Relaxed structures: YB2

In YB2, a fraction x of the Y atoms was replaced by Hf. Every composition used one cell of 9 atoms with 3 of these sites, and the atoms and the lattice relaxed.

YB2 (P6/mmm), relaxed in rev-vdW-DF2 (VASP):
{"group": "P6/mmm", "cell": {"a": 3.286, "c": 3.843}, "sites": [["B", "2d", "1/3", "2/3", 0.5], ["Y", "1a", 0, 0, 0]]}

Y2HfB6 (R-3m), relaxed in rev-vdW-DF2 (VASP):
{"group": "R-3m", "cell": {"a": 5.603, "c": 11.129}, "sites": [["B", "18g", 0, 0.3373, 0.5], ["Hf", "3a", 0, 0, 0], ["Y", "6c", 0, 0, 0.3341]]}

Y2HfB6 (R-3m), relaxed in r2SCAN (VASP):
{"group": "R-3m", "cell": {"a": 5.62, "c": 11.175}, "sites": [["B", "18g", 0, 0.3374, 0.5], ["Hf", "3a", 0, 0, 0], ["Y", "6c", 0, 0, 0.3341]]}

YHf2B6 (R-3m), relaxed in rev-vdW-DF2 (VASP):
{"group": "R-3m", "cell": {"a": 5.516, "c": 10.751}, "sites": [["B", "18g", 0, 0.3297, 0.5], ["Hf", "6c", 0, 0, 0.3328], ["Y", "3a", 0, 0, 0]]}

HfB2 (P6/mmm), relaxed in rev-vdW-DF2 (VASP):
{"group": "P6/mmm", "cell": {"a": 3.134, "c": 3.48}, "sites": [["B", "2d", "1/3", "2/3", 0.5], ["Hf", "1a", 0, 0, 0]]}
